Relaxed structures: Bi2S3

Sheets with different numbers of (0001) layers were taken from layered Bi2S3, stacked as in the bulk. Each sheet stands free in vacuum, and its atoms and in-plane lattice relaxed.

A sheet of Bi2S3 (R-3m), 1 layer, relaxed in PBE+D3(BJ) (GPAW):
5
Lattice="3.9964 0 0 -1.9982 3.461 0 0 0 19.5958" pbc="T T F"
S 0 2.307 6.475
Bi 1.998 1.154 7.934
S 0 0 9.798
Bi 0 2.307 11.662
S 1.998 1.154 13.121

A sheet of Bi2S3 (R-3m), 2 layers, relaxed in PBE+D3(BJ) (GPAW):
10
Lattice="4.0022 0 0 -2.0011 3.466 0 0 0 28.7243" pbc="T T F"
S 0 2.311 6.46
Bi 2.001 1.155 7.914
S 0 0 9.776
Bi 0 2.311 11.632
S 2.001 1.155 13.086
S 0 0 15.638
Bi 0 2.311 17.092
S 2.001 1.155 18.948
Bi 0 0 20.81
S 0 2.311 22.264
